Relaxed structures: CaMgSc4O8

In CaMgSc4O8, one Sc atom in 16 (4-fold site) was replaced by Ti, Zr or Cd. All runs used one cell of 56 atoms, in which the atoms and the lattice relaxed.

Ti substituting for Sc (4-fold site) in CaMgSc4O8 (R3m), 1 in 16, spin-polarized, relaxed in r2SCAN:
{"group": "R3m", "cell": {"a": 12.51, "c": 15.516}, "sites": [["Ca", "3a", 0, 0, 0.9999], ["Ca", "9b", 0.0019, 0.5009, 0], ["Mg", "3a", 0, 0, 0.6194], ["Mg", "9b", 0.1667, 0.3335, 0.9531], ["O", "3a", 0, 0, 0.247], ["O", "3a", 0, 0, 0.7574], ["O", "9b", 0.0004, 0.5002, 0.7577], ["O", "9b", 0.0006, 0.5003, 0.2432], ["O", "9b", 0.08, 0.1601, 0.9062], ["O", "9b", 0.083, 0.1661, 0.4244], ["O", "9b", 0.1615, 0.0807, 0.0927], ["O", "9b", 0.174, 0.087, 0.5736], ["O", "18c", 0.0066, 0.2538, 0.2395], ["O", "18c", 0.0857, 0.4135, 0.4255], ["Sc", "9b", 0, 0.5, 0.3791], ["Sc", "9b", 0.0845, 0.169, 0.1684], ["Sc", "9b", 0.1643, 0.0821, 0.8343], ["Sc", "18c", 0.0852, 0.4155, 0.1679], ["Ti", "3a", 0, 0, 0.3791]]}

Ti substituting for Sc (4-fold site) in CaMgSc4O8 (R3m), 1 in 16, spin-polarized, relaxed in PBEsol:
{"group": "R3m", "cell": {"a": 12.457, "c": 15.453}, "sites": [["Ca", "3a", 0, 0, 0.9999], ["Ca", "9b", 0.002, 0.501, 0.0001], ["Mg", "3a", 0, 0, 0.6197], ["Mg", "9b", 0.1667, 0.3334, 0.9535], ["O", "3a", 0, 0, 0.2486], ["O", "3a", 0, 0, 0.7576], ["O", "9b", 0.0006, 0.5003, 0.7579], ["O", "9b", 0.0007, 0.5004, 0.243], ["O", "9b", 0.0798, 0.1596, 0.9061], ["O", "9b", 0.082, 0.164, 0.4235], ["O", "9b", 0.1614, 0.0807, 0.0928], ["O", "9b", 0.1745, 0.0872, 0.5735], ["O", "18c", 0.007, 0.2541, 0.2395], ["O", "18c", 0.0856, 0.4134, 0.4253], ["Sc", "9b", 0, 0.5, 0.3789], ["Sc", "9b", 0.0846, 0.1692, 0.1684], ["Sc", "9b", 0.1642, 0.0821, 0.8343], ["Sc", "18c", 0.085, 0.4151, 0.1681], ["Ti", "3a", 0, 0, 0.3786]]}

Ti substituting for Sc (4-fold site) in CaMgSc4O8 (R3m), 1 in 16, spin-polarized, relaxed in r2SCAN+rVV10:
{"group": "R3m", "cell": {"a": 12.482, "c": 15.474}, "sites": [["Ca", "3a", 0, 0, 0.9998], ["Ca", "9b", 0.0019, 0.501, 0], ["Mg", "3a", 0, 0, 0.6198], ["Mg", "9b", 0.1667, 0.3334, 0.9534], ["O", "3a", 0, 0, 0.2471], ["O", "3a", 0, 0, 0.7572], ["O", "9b", 0.0004, 0.5002, 0.7575], ["O", "9b", 0.0006, 0.5003, 0.2431], ["O", "9b", 0.0801, 0.1603, 0.9063], ["O", "9b", 0.083, 0.166, 0.4244], ["O", "9b", 0.1614, 0.0807, 0.0927], ["O", "9b", 0.1738, 0.0869, 0.5737], ["O", "18c", 0.0064, 0.2537, 0.2396], ["O", "18c", 0.0857, 0.4135, 0.4254], ["Sc", "9b", 0, 0.5, 0.3789], ["Sc", "9b", 0.0845, 0.169, 0.1684], ["Sc", "9b", 0.1644, 0.0822, 0.8342], ["Sc", "18c", 0.0852, 0.4156, 0.1679], ["Ti", "3a", 0, 0, 0.379]]}

Zr substituting for Sc (4-fold site) in CaMgSc4O8 (R3m), 1 in 16, relaxed in r2SCAN:
{"group": "R3m", "cell": {"a": 12.54, "c": 15.555}, "sites": [["Ca", "3a", 0, 0, 0.9999], ["Ca", "9b", 0.1681, 0.3361, 0.3329], ["Mg", "3a", 0, 0, 0.6205], ["Mg", "9b", 0.0009, 0.5005, 0.6197], ["O", "3a", 0, 0, 0.2456], ["O", "3a", 0, 0, 0.7575], ["O", "9b", 0.08, 0.1599, 0.9065], ["O", "9b", 0.0856, 0.1711, 0.4236], ["O", "9b", 0.1613, 0.0807, 0.0925], ["O", "9b", 0.1667, 0.3333, 0.5767], ["O", "9b", 0.1669, 0.3338, 0.0908], ["O", "9b", 0.1722, 0.0861, 0.5717], ["O", "18c", 0.0066, 0.2528, 0.2406], ["O", "18c", 0.0859, 0.4142, 0.4259], ["Sc", "9b", 0.0851, 0.1702, 0.1668], ["Sc", "9b", 0.1639, 0.082, 0.8348], ["Sc", "9b", 0.1668, 0.3336, 0.7125], ["Sc", "18c", 0.0826, 0.4132, 0.1687], ["Zr", "3a", 0, 0, 0.3785]]}

Zr substituting for Sc (4-fold site) in CaMgSc4O8 (R3m), 1 in 16, relaxed in PBEsol:
{"group": "R3m", "cell": {"a": 12.487, "c": 15.497}, "sites": [["Ca", "3a", 0, 0, 0.9999], ["Ca", "9b", 0.1681, 0.3361, 0.333], ["Mg", "3a", 0, 0, 0.6208], ["Mg", "9b", 0.001, 0.5005, 0.6199], ["O", "3a", 0, 0, 0.2456], ["O", "3a", 0, 0, 0.7577], ["O", "9b", 0, 0.5, 0.2434], ["O", "9b", 0.0797, 0.1594, 0.9064], ["O", "9b", 0.0856, 0.1712, 0.4236], ["O", "9b", 0.1614, 0.0807, 0.0924], ["O", "9b", 0.1669, 0.3338, 0.091], ["O", "9b", 0.1727, 0.0863, 0.5716], ["O", "18c", 0.0071, 0.2531, 0.2405], ["O", "18c", 0.0858, 0.4142, 0.4258], ["Sc", "9b", 0.0852, 0.1703, 0.1668], ["Sc", "9b", 0.1639, 0.0819, 0.8348], ["Sc", "9b", 0.1668, 0.3336, 0.7123], ["Sc", "18c", 0.0826, 0.4132, 0.1687], ["Zr", "3a", 0, 0, 0.3783]]}

Zr substituting for Sc (4-fold site) in CaMgSc4O8 (R3m), 1 in 16, relaxed in r2SCAN+rVV10:
{"group": "R3m", "cell": {"a": 12.511, "c": 15.512}, "sites": [["Ca", "3a", 0, 0, 0.9999], ["Ca", "9b", 0.1681, 0.3362, 0.3329], ["Mg", "3a", 0, 0, 0.6208], ["Mg", "9b", 0.0009, 0.5005, 0.62], ["O", "3a", 0, 0, 0.2454], ["O", "3a", 0, 0, 0.7573], ["O", "9b", 0.0801, 0.1601, 0.9066], ["O", "9b", 0.0857, 0.1714, 0.4236], ["O", "9b", 0.1613, 0.0806, 0.0924], ["O", "9b", 0.1667, 0.3333, 0.5766], ["O", "9b", 0.167, 0.3339, 0.0906], ["O", "9b", 0.1719, 0.086, 0.5718], ["O", "18c", 0.0064, 0.2527, 0.2407], ["O", "18c", 0.0859, 0.4142, 0.4258], ["Sc", "9b", 0.0851, 0.1701, 0.1668], ["Sc", "9b", 0.164, 0.082, 0.8348], ["Sc", "9b", 0.1668, 0.3336, 0.7123], ["Sc", "18c", 0.0826, 0.4133, 0.1686], ["Zr", "3a", 0, 0, 0.3784]]}

Cd substituting for Sc (4-fold site) in CaMgSc4O8 (R3m), 1 in 16, spin-polarized, relaxed in r2SCAN:
{"group": "R3m", "cell": {"a": 12.563, "c": 15.594}, "sites": [["Ca", "3a", 0, 0, 0.9994], ["Ca", "9b", 0.0005, 0.5003, 0.0001], ["Cd", "3a", 0, 0, 0.3744], ["Mg", "3a", 0, 0, 0.6198], ["Mg", "9b", 0.1671, 0.3342, 0.9535], ["O", "3a", 0, 0, 0.2329], ["O", "3a", 0, 0, 0.7576], ["O", "9b", 0.0801, 0.1601, 0.9059], ["O", "9b", 0.0915, 0.183, 0.4312], ["O", "9b", 0.1625, 0.0812, 0.0907], ["O", "9b", 0.167, 0.334, 0.0913], ["O", "9b", 0.1677, 0.3354, 0.578], ["O", "9b", 0.1734, 0.0867, 0.5732], ["O", "18c", 0.0066, 0.2522, 0.24], ["O", "18c", 0.0864, 0.415, 0.4257], ["Sc", "9b", 0, 0.5, 0.3789], ["Sc", "9b", 0.0842, 0.1684, 0.1667], ["Sc", "9b", 0.1638, 0.0819, 0.8347], ["Sc", "18c", 0.0819, 0.4133, 0.1678]]}

Cd substituting for Sc (4-fold site) in CaMgSc4O8 (R3m), 1 in 16, spin-polarized, relaxed in PBEsol:
{"group": "R3m", "cell": {"a": 12.513, "c": 15.533}, "sites": [["Ca", "3a", 0, 0, 0.9994], ["Ca", "9b", 0.0005, 0.5002, 0.0001], ["Cd", "3a", 0, 0, 0.3747], ["Mg", "3a", 0, 0, 0.6197], ["Mg", "9b", 0.1672, 0.3344, 0.954], ["O", "3a", 0, 0, 0.2331], ["O", "3a", 0, 0, 0.758], ["O", "9b", 0.0799, 0.1597, 0.9059], ["O", "9b", 0.0916, 0.1832, 0.4308], ["O", "9b", 0.1625, 0.0812, 0.0906], ["O", "9b", 0.167, 0.3339, 0.0915], ["O", "9b", 0.1677, 0.3354, 0.5781], ["O", "9b", 0.1741, 0.0871, 0.5732], ["O", "18c", 0.0071, 0.2524, 0.2398], ["O", "18c", 0.0864, 0.4152, 0.4257], ["Sc", "9b", 0.0002, 0.5001, 0.3787], ["Sc", "9b", 0.0843, 0.1687, 0.1667], ["Sc", "9b", 0.1639, 0.0819, 0.8346], ["Sc", "18c", 0.0828, 0.4142, 0.1679]]}

Cd substituting for Sc (4-fold site) in CaMgSc4O8 (R3m), 1 in 16, spin-polarized, relaxed in r2SCAN+rVV10:
{"group": "R3m", "cell": {"a": 12.533, "c": 15.552}, "sites": [["Ca", "3a", 0, 0, 0.9993], ["Ca", "9b", 0.0008, 0.5004, 0.0001], ["Cd", "3a", 0, 0, 0.3742], ["Mg", "3a", 0, 0, 0.6201], ["Mg", "9b", 0.1671, 0.3341, 0.9539], ["O", "3a", 0, 0, 0.2329], ["O", "3a", 0, 0, 0.7575], ["O", "9b", 0.0802, 0.1604, 0.906], ["O", "9b", 0.0913, 0.1827, 0.4312], ["O", "9b", 0.1624, 0.0812, 0.0906], ["O", "9b", 0.167, 0.334, 0.0911], ["O", "9b", 0.1677, 0.3353, 0.5779], ["O", "9b", 0.1733, 0.0867, 0.5734], ["O", "18c", 0.0064, 0.252, 0.2401], ["O", "18c", 0.0864, 0.415, 0.4256], ["Sc", "9b", 0.0001, 0.5001, 0.3787], ["Sc", "9b", 0.0842, 0.1684, 0.1666], ["Sc", "9b", 0.1639, 0.0819, 0.8346], ["Sc", "18c", 0.082, 0.4134, 0.1679]]}
